Relaxed structures: SrLa2

Films of SrLa2 with (10-10) faces were cut to different thicknesses. Each has the bulk's composition, and bare surfaces. The in-plane lattice was held at the bulk's, and all atoms relaxed.

The (10-10) surface of SrLa2 (P-3m1), 6.6 Å film, relaxed in r2SCAN:
6
Lattice="3.9033 0 0 0 9.7971 0 0 0 18.4632" pbc="T T F"
La 0 3.797 6.595
Sr 1.952 0.125 7.393
La 0 6.376 8.928
La 1.952 3.421 9.535
Sr 0 9.672 11.07
La 1.952 6 11.868

The (10-10) surface of SrLa2 (P-3m1), 6.6 Å film, relaxed in PBEsol:
6
Lattice="3.7851 0 0 0 9.4862 0 0 0 18.4632" pbc="T T F"
La 0 3.652 6.689
Sr 1.893 0.104 7.439
La 0 6.165 8.871
La 1.893 3.321 9.593
Sr 0 9.382 11.024
La 1.893 5.834 11.774

The (10-10) surface of SrLa2 (P-3m1), 9.8 Å film, relaxed in r2SCAN:
9
Lattice="3.9033 0 0 0 9.7971 0 0 0 21.7411" pbc="T T F"
La 0 3.562 6.833
Sr 1.952 0.024 7.189
La 0 6.394 8.961
La 1.952 3.461 9.719
Sr 0 0 10.871
La 1.952 6.336 12.022
La 0 3.403 12.78
Sr 1.952 9.773 14.552
La 0 6.235 14.908

The (10-10) surface of SrLa2 (P-3m1), 9.8 Å film, relaxed in PBEsol:
9
Lattice="3.7851 0 0 0 9.4862 0 0 0 21.7411" pbc="T T F"
La 0 3.488 6.914
Sr 1.893 0.021 7.29
La 0 6.165 8.99
La 1.893 3.302 9.781
Sr 0 0 10.871
La 1.893 6.184 11.961
La 0 3.321 12.751
Sr 1.893 9.465 14.451
La 0 5.998 14.827

The (10-10) surface of SrLa2 (P-3m1), 13.1 Å film, relaxed in r2SCAN:
12
Lattice="3.9033 0 0 0 9.7971 0 0 0 25.019" pbc="T T F"
Sr 1.952 9.333 6.961
La 0 3.058 7.123
La 0 6.185 8.88
La 1.952 3.373 9.995
Sr 0 9.751 10.584
La 1.952 6.353 11.92
La 0 3.444 13.099
Sr 1.952 0.046 14.435
La 0 6.424 15.024
La 1.952 3.612 16.139
La 1.952 6.739 17.896
Sr 0 0.464 18.058

The (10-10) surface of SrLa2 (P-3m1), 13.1 Å film, relaxed in PBEsol:
12
Lattice="3.7851 0 0 0 9.4862 0 0 0 25.019" pbc="T T F"
La 0 3.483 6.973
Sr 1.893 9.471 7.23
La 0 6.17 9.053
La 1.893 3.263 9.836
Sr 0 0.016 10.762
La 1.893 6.143 12.055
La 0 3.343 12.964
Sr 1.893 9.47 14.257
La 0 6.223 15.183
La 1.893 3.316 15.966
Sr 0 0.015 17.789
La 1.893 6.003 18.046

The (10-10) surface of SrLa2 (P-3m1), 16.4 Å film, relaxed in r2SCAN:
15
Lattice="3.9033 0 0 0 9.7971 0 0 0 28.2969" pbc="T T F"
Sr 1.952 8.915 6.766
La 0 2.683 7.237
La 0 5.901 8.865
La 1.952 3.206 10.164
Sr 0 9.561 10.332
La 1.952 6.285 11.909
La 0 3.429 13.201
Sr 1.952 0 14.148
La 0 6.368 15.096
La 1.952 3.512 16.388
Sr 0 0.236 17.965
La 1.952 6.591 18.133
La 0 3.897 19.432
La 0 7.114 21.06
Sr 1.952 0.882 21.531

The (10-10) surface of SrLa2 (P-3m1), 16.4 Å film, relaxed in PBEsol:
15
Lattice="3.7851 0 0 0 9.4862 0 0 0 28.2969" pbc="T T F"
Sr 1.893 8.504 6.934
La 0 2.523 7.427
La 0 5.628 8.994
La 1.893 3.016 10.318
Sr 0 9.187 10.407
La 1.893 6.103 11.939
La 0 3.329 13.243
Sr 1.893 0 14.148
La 0 6.157 15.054
La 1.893 3.383 16.358
Sr 0 0.299 17.889
La 1.893 6.47 17.979
La 0 3.859 19.303
La 0 6.963 20.87
Sr 1.893 0.982 21.363
